Relaxed structures: ScZrRu2

In ScZrRu2, every Ru atom was replaced by Ni, Rh or Ir. Each began in the structure of ScZrRu2, and the atoms and the lattice relaxed within its symmetry.

ScZrRu2 (P4/mmm), relaxed in PBEsol (our DFT code):
{"group": "P4/mmm", "cell": {"a": 3.204, "c": 6.39}, "sites": [["Ru", "2h", 0.5, 0.5, 0.253], ["Sc", "1a", 0, 0, 0], ["Zr", "1b", 0, 0, 0.5]]}

ScZrRu2 (P4/mmm), relaxed in LDA (Quantum ESPRESSO):
{"group": "P4/mmm", "cell": {"a": 3.177, "c": 6.334}, "sites": [["Ru", "2h", 0.5, 0.5, 0.252], ["Sc", "1a", 0, 0, 0], ["Zr", "1b", 0, 0, 0.5]]}

ScZrRu2 (P4/mmm), relaxed in OFR2 (VASP):
{"group": "P4/mmm", "cell": {"a": 3.216, "c": 6.415}, "sites": [["Ru", "2h", 0.5, 0.5, 0.2535], ["Sc", "1a", 0, 0, 0], ["Zr", "1b", 0, 0, 0.5]]}

ScZrRu2 (P4/mmm), relaxed in r2SCAN+rVV10 (VASP):
{"group": "P4/mmm", "cell": {"a": 3.226, "c": 6.431}, "sites": [["Ru", "2h", 0.5, 0.5, 0.2534], ["Sc", "1a", 0, 0, 0], ["Zr", "1b", 0, 0, 0.5]]}

ScZrRu2 (P4/mmm), relaxed in HSE06 (our DFT code):
{"group": "P4/mmm", "cell": {"a": 3.215, "c": 6.452}, "sites": [["Ru", "2h", 0.5, 0.5, 0.2546], ["Sc", "1a", 0, 0, 0], ["Zr", "1b", 0, 0, 0.5]]}

ScZrRu2 (P4/mmm), relaxed in HISS+SOC (our DFT code):
{"group": "P4/mmm", "cell": {"a": 3.214, "c": 6.443}, "sites": [["Ru", "2h", 0.5, 0.5, 0.2546], ["Sc", "1a", 0, 0, 0], ["Zr", "1b", 0, 0, 0.5]]}

ScZrNi2 (P4/mmm), relaxed in PBEsol (our DFT code):
{"group": "P4/mmm", "cell": {"a": 3.165, "c": 6.265}, "sites": [["Ni", "2h", 0.5, 0.5, 0.2581], ["Sc", "1a", 0, 0, 0], ["Zr", "1b", 0, 0, 0.5]]}

ScZrNi2 (P4/mmm), relaxed in LDA (Quantum ESPRESSO):
{"group": "P4/mmm", "cell": {"a": 3.108, "c": 6.257}, "sites": [["Ni", "2h", 0.5, 0.5, 0.2521], ["Sc", "1a", 0, 0, 0], ["Zr", "1b", 0, 0, 0.5]]}

ScZrNi2 (P4/mmm), relaxed in OFR2 (VASP):
{"group": "P4/mmm", "cell": {"a": 3.177, "c": 6.292}, "sites": [["Ni", "2h", 0.5, 0.5, 0.2612], ["Sc", "1a", 0, 0, 0], ["Zr", "1b", 0, 0, 0.5]]}

ScZrNi2 (P4/mmm), relaxed in r2SCAN+rVV10 (VASP):
{"group": "P4/mmm", "cell": {"a": 3.186, "c": 6.312}, "sites": [["Ni", "2h", 0.5, 0.5, 0.2621], ["Sc", "1a", 0, 0, 0], ["Zr", "1b", 0, 0, 0.5]]}

ScZrNi2 (P4/mmm), relaxed in HSE06 (our DFT code):
{"group": "P4/mmm", "cell": {"a": 3.169, "c": 6.465}, "sites": [["Ni", "2h", 0.5, 0.5, 0.272], ["Sc", "1a", 0, 0, 0], ["Zr", "1b", 0, 0, 0.5]]}

ScZrNi2 (P4/mmm), relaxed in HISS+SOC (our DFT code):
{"group": "P4/mmm", "cell": {"a": 3.165, "c": 6.462}, "sites": [["Ni", "2h", 0.5, 0.5, 0.2738], ["Sc", "1a", 0, 0, 0], ["Zr", "1b", 0, 0, 0.5]]}

ScZrRh2 (P4/mmm), relaxed in PBEsol (our DFT code):
{"group": "P4/mmm", "cell": {"a": 3.198, "c": 6.545}, "sites": [["Rh", "2h", 0.5, 0.5, 0.2489], ["Sc", "1a", 0, 0, 0], ["Zr", "1b", 0, 0, 0.5]]}

ScZrRh2 (P4/mmm), relaxed in LDA (Quantum ESPRESSO):
{"group": "P4/mmm", "cell": {"a": 3.164, "c": 6.508}, "sites": [["Rh", "2h", 0.5, 0.5, 0.2469], ["Sc", "1a", 0, 0, 0], ["Zr", "1b", 0, 0, 0.5]]}

ScZrRh2 (P4/mmm), relaxed in OFR2 (VASP):
{"group": "P4/mmm", "cell": {"a": 3.213, "c": 6.555}, "sites": [["Rh", "2h", 0.5, 0.5, 0.2504], ["Sc", "1a", 0, 0, 0], ["Zr", "1b", 0, 0, 0.5]]}

ScZrRh2 (P4/mmm), relaxed in r2SCAN+rVV10 (VASP):
{"group": "P4/mmm", "cell": {"a": 3.225, "c": 6.566}, "sites": [["Rh", "2h", 0.5, 0.5, 0.2508], ["Sc", "1a", 0, 0, 0], ["Zr", "1b", 0, 0, 0.5]]}

ScZrRh2 (P4/mmm), relaxed in HSE06 (our DFT code):
{"group": "P4/mmm", "cell": {"a": 3.21, "c": 6.634}, "sites": [["Rh", "2h", 0.5, 0.5, 0.2531], ["Sc", "1a", 0, 0, 0], ["Zr", "1b", 0, 0, 0.5]]}

ScZrRh2 (P4/mmm), relaxed in HISS+SOC (our DFT code):
{"group": "P4/mmm", "cell": {"a": 3.16, "c": 6.848}, "sites": [["Rh", "2h", 0.5, 0.5, 0.2545], ["Sc", "1a", 0, 0, 0], ["Zr", "1b", 0, 0, 0.5]]}

ScZrIr2 (P4/mmm), relaxed in PBEsol (our DFT code):
{"group": "P4/mmm", "cell": {"a": 3.12, "c": 6.908}, "sites": [["Ir", "2h", 0.5, 0.5, 0.2468], ["Sc", "1a", 0, 0, 0], ["Zr", "1b", 0, 0, 0.5]]}

ScZrIr2 (P4/mmm), relaxed in LDA (Quantum ESPRESSO):
{"group": "P4/mmm", "cell": {"a": 3.099, "c": 6.839}, "sites": [["Ir", "2h", 0.5, 0.5, 0.2449], ["Sc", "1a", 0, 0, 0], ["Zr", "1b", 0, 0, 0.5]]}

ScZrIr2 (P4/mmm), relaxed in OFR2 (VASP):
{"group": "P4/mmm", "cell": {"a": 3.13, "c": 6.935}, "sites": [["Ir", "2h", 0.5, 0.5, 0.2481], ["Sc", "1a", 0, 0, 0], ["Zr", "1b", 0, 0, 0.5]]}

ScZrIr2 (P4/mmm), relaxed in r2SCAN+rVV10 (VASP):
{"group": "P4/mmm", "cell": {"a": 3.137, "c": 6.971}, "sites": [["Ir", "2h", 0.5, 0.5, 0.2484], ["Sc", "1a", 0, 0, 0], ["Zr", "1b", 0, 0, 0.5]]}

ScZrIr2 (P4/mmm), relaxed in HSE06 (our DFT code):
{"group": "P4/mmm", "cell": {"a": 3.131, "c": 6.995}, "sites": [["Ir", "2h", 0.5, 0.5, 0.2507], ["Sc", "1a", 0, 0, 0], ["Zr", "1b", 0, 0, 0.5]]}

ScZrIr2 (P4/mmm), relaxed in HISS+SOC (our DFT code):
{"group": "P4/mmm", "cell": {"a": 3.122, "c": 7.012}, "sites": [["Ir", "2h", 0.5, 0.5, 0.2515], ["Sc", "1a", 0, 0, 0], ["Zr", "1b", 0, 0, 0.5]]}

ScZrNi2 (P4/mmm), held on the lattice of ScZrRu2, relaxed in r2SCAN (our DFT code):
{"group": "P4/mmm", "cell": {"a": 3.231, "c": 6.442}, "sites": [["Ni", "2h", 0.5, 0.5, 0.2681], ["Sc", "1a", 0, 0, 0], ["Zr", "1b", 0, 0, 0.5]]}

ScZrNi2 (P4/mmm), held on the lattice of ScZrRu2, relaxed in PBEsol (our DFT code):
{"group": "P4/mmm", "cell": {"a": 3.204, "c": 6.39}, "sites": [["Ni", "2h", 0.5, 0.5, 0.265], ["Sc", "1a", 0, 0, 0], ["Zr", "1b", 0, 0, 0.5]]}

ScZrNi2 (P4/mmm), held on the lattice of ScZrRu2, relaxed in LDA (Quantum ESPRESSO):
{"group": "P4/mmm", "cell": {"a": 3.177, "c": 6.334}, "sites": [["Ni", "2h", 0.5, 0.5, 0.2625], ["Sc", "1a", 0, 0, 0], ["Zr", "1b", 0, 0, 0.5]]}

ScZrNi2 (P4/mmm), held on the lattice of ScZrRu2, relaxed in OFR2 (VASP):
{"group": "P4/mmm", "cell": {"a": 3.216, "c": 6.415}, "sites": [["Ni", "2h", 0.5, 0.5, 0.2672], ["Sc", "1a", 0, 0, 0], ["Zr", "1b", 0, 0, 0.5]]}

ScZrNi2 (P4/mmm), held on the lattice of ScZrRu2, relaxed in r2SCAN+rVV10 (VASP):
{"group": "P4/mmm", "cell": {"a": 3.226, "c": 6.431}, "sites": [["Ni", "2h", 0.5, 0.5, 0.2678], ["Sc", "1a", 0, 0, 0], ["Zr", "1b", 0, 0, 0.5]]}

ScZrNi2 (P4/mmm), held on the lattice of ScZrRu2, relaxed in HSE06 (our DFT code):
{"group": "P4/mmm", "cell": {"a": 3.215, "c": 6.452}, "sites": [["Ni", "2h", 0.5, 0.5, 0.2749], ["Sc", "1a", 0, 0, 0], ["Zr", "1b", 0, 0, 0.5]]}

ScZrNi2 (P4/mmm), held on the lattice of ScZrRu2, relaxed in HISS+SOC (our DFT code):
{"group": "P4/mmm", "cell": {"a": 3.214, "c": 6.442}, "sites": [["Ni", "2h", 0.5, 0.5, 0.2763], ["Sc", "1a", 0, 0, 0], ["Zr", "1b", 0, 0, 0.5]]}
